Relaxed structures: LiNbO3

In LiNbO3, one Nb atom in 8 was replaced by Y, Rh or Lu. All runs used one cell of 40 atoms, in which the atoms and the lattice relaxed.

Y substituting for Nb in LiNbO3 (R3c), 1 in 8, spin-polarized, relaxed in r2SCAN:
40
Lattice="5.1306 2.9394 -4.6737 5.2586 -3.0334 4.756 0.0171 -5.94 -4.6937" pbc="T T T"
Li 5.151 -0.192 -6.973
Li 7.67 -4.639 -6.793
O 3.546 -2.746 -6.334
O 6.259 -1.751 -6.281
O 5.789 -4.567 -6.219
Nb 5.11 -2.999 -5.389
Li 5.287 -5.842 -4.686
Li 7.641 -1.505 -4.661
Li 2.613 -1.436 -4.661
Li 10.358 -6.022 -4.588
O 1.967 -5.968 -4.03
O 4.583 -1.533 -3.992
O 7.174 -5.994 -3.852
O 4.274 -4.218 -3.933
O 9.463 -4.209 -3.886
O 6.771 -3.179 -3.933
O 1.635 -3.123 -3.929
O 4.247 1.331 -3.922
O 6.909 0.189 -3.817
Nb 2.578 -4.468 -3.095
Nb 5.171 0.01 -3.051
Nb 7.726 -4.444 -2.989
Li 5.157 -2.989 -2.327
O 3.673 -5.968 -1.833
O 3.551 -0.233 -1.709
O 8.481 -3.064 -1.594
O 6.229 -4.625 -1.548
O 3.316 -3.103 -1.496
O 0.93 -1.52 -1.549
O 6.09 -1.35 -1.546
O 6.064 -7.559 -1.429
O 8.741 -0.179 -1.349
Nb 5.214 -6.05 -0.799
Nb 2.579 -1.517 -0.734
Nb 7.709 -1.616 -0.638
O 4.37 -4.83 0.635
O 4.249 -1.431 0.636
O 7.093 -2.784 0.766
Y 5.232 -3.108 1.805
Li 7.858 -1.586 2.328

Y substituting for Nb in LiNbO3 (R3c), 1 in 8, spin-polarized, relaxed in PBEsol:
40
Lattice="5.1796 2.9516 -4.6774 5.1903 -2.9868 4.6668 0.0251 -5.9507 -4.6799" pbc="T T T"
Li 5.214 -0.09 -6.953
O 5.819 -4.547 -6.284
O 3.559 -2.738 -6.327
O 6.257 -1.723 -6.313
Nb 5.175 -2.997 -5.42
Li 5.2 -5.929 -4.704
Li 7.729 -1.557 -4.737
Li 2.661 -1.459 -4.636
O 1.942 -5.96 -4.001
O 4.256 -4.232 -3.997
O 9.421 -4.176 -3.956
O 6.748 -3.161 -3.98
O 1.625 -3.103 -3.955
O 4.591 -1.541 -3.995
O 4.257 1.326 -3.956
O 7.17 -5.975 -3.918
O 6.893 0.152 -3.909
Nb 2.593 -4.461 -3.11
Nb 5.206 -0.002 -3.078
Nb 7.714 -4.435 -3.021
Li 5.156 -2.958 -2.405
Li 2.616 1.475 -2.373
Li 7.76 1.437 -2.329
O 3.602 -5.806 -1.763
O 8.448 -3.026 -1.655
O 3.579 -0.2 -1.718
O 6.2 -4.57 -1.618
O 3.292 -3.082 -1.601
O 6.101 -1.307 -1.602
O 5.961 -7.494 -1.501
O 0.938 -1.433 -1.466
O 8.734 -0.126 -1.442
Nb 5.195 -5.96 -0.796
Nb 7.738 -1.555 -0.698
Nb 2.672 -1.528 -0.716
Li 0.046 -0.074 -0.048
O 4.386 -4.848 0.692
O 7.086 -2.74 0.71
O 4.069 -1.491 0.667
Y 5.186 -3.048 1.698

Rh substituting for Nb in LiNbO3 (R3c), 1 in 8, spin-polarized, relaxed in r2SCAN:
{"group": "R3", "cell": {"a": 10.243, "c": 13.811}, "sites": [["Li", "3a", 0, 0, 0.0017], ["Li", "3a", 0, 0, 0.4989], ["Li", "9b", 0.0024, 0.4998, 0.9976], ["Li", "9b", 0.1682, 0.3375, 0.8336], ["Nb", "3a", 0, 0, 0.7183], ["Nb", "9b", 0, 0.501, 0.2177], ["Nb", "9b", 0.1679, 0.8313, 0.05], ["O", "9b", 0.0038, 0.315, 0.9489], ["O", "9b", 0.0055, 0.688, 0.4473], ["O", "9b", 0.0066, 0.1888, 0.4478], ["O", "9b", 0.0068, 0.8166, 0.9478], ["O", "9b", 0.0155, 0.8544, 0.6142], ["O", "9b", 0.0194, 0.1626, 0.1172], ["O", "9b", 0.1678, 0.1468, 0.2821], ["O", "9b", 0.1718, 0.0211, 0.7815], ["Rh", "3a", 0, 0, 0.2096]]}

Rh substituting for Nb in LiNbO3 (R3c), 1 in 8, spin-polarized, relaxed in PBEsol:
{"group": "R3", "cell": {"a": 10.238, "c": 13.746}, "sites": [["Li", "3a", 0, 0, 0.001], ["Li", "3a", 0, 0, 0.4987], ["Li", "9b", 0.0024, 0.4998, 0.9971], ["Li", "9b", 0.1679, 0.3373, 0.8327], ["Nb", "3a", 0, 0, 0.7175], ["Nb", "9b", 0.0001, 0.5012, 0.2168], ["Nb", "9b", 0.1679, 0.8304, 0.0487], ["O", "9b", 0.0036, 0.314, 0.9497], ["O", "9b", 0.006, 0.6886, 0.4477], ["O", "9b", 0.0069, 0.1898, 0.4483], ["O", "9b", 0.007, 0.8162, 0.9482], ["O", "9b", 0.016, 0.8552, 0.6146], ["O", "9b", 0.0215, 0.1628, 0.1181], ["O", "9b", 0.1682, 0.1454, 0.2828], ["O", "9b", 0.1719, 0.0218, 0.7819], ["Rh", "3a", 0, 0, 0.2085]]}

Lu substituting for Nb in LiNbO3 (R3c), 1 in 8, spin-polarized, relaxed in r2SCAN:
40
Lattice="5.1066 2.9317 -4.6468 5.2297 -3.0147 4.7298 0.0102 -5.9706 -4.7034" pbc="T T T"
Li 5.135 -0.212 -6.938
O 3.516 -2.77 -6.315
O 6.218 -1.763 -6.252
O 5.75 -4.583 -6.23
Nb 5.087 -3.041 -5.372
Li 5.234 -5.896 -4.695
Li 10.259 -6.023 -4.555
Li 7.594 -1.506 -4.639
O 1.955 -6.006 -4.022
O 4.528 -1.543 -3.981
O 7.119 -6.013 -3.877
O 4.249 -4.251 -3.928
O 9.415 -4.249 -3.885
O 1.599 -3.156 -3.917
O 6.729 -3.188 -3.924
O 4.19 1.321 -3.908
O 6.846 0.187 -3.826
Nb 2.556 -4.506 -3.084
Nb 7.702 -4.479 -3.01
Nb 5.116 -0.018 -3.043
Li 5.152 -3.016 -2.309
Li 7.622 1.318 -2.115
O 3.63 -5.951 -1.794
O 3.529 -0.219 -1.678
O 8.443 -3.04 -1.629
O 0.917 -1.505 -1.578
O 6.054 -1.336 -1.564
O 6.025 -7.554 -1.473
O 6.202 -4.649 -1.541
O 3.295 -3.097 -1.517
O 8.702 -0.165 -1.374
Nb 5.184 -6.07 -0.777
Nb 7.678 -1.609 -0.656
Nb 2.553 -1.533 -0.736
Li 7.779 -4.485 0.074
O 4.368 -4.669 0.594
O 4.226 -1.486 0.647
O 7.012 -2.781 0.736
Lu 5.227 -3.057 1.831
Li 7.823 -1.552 2.31
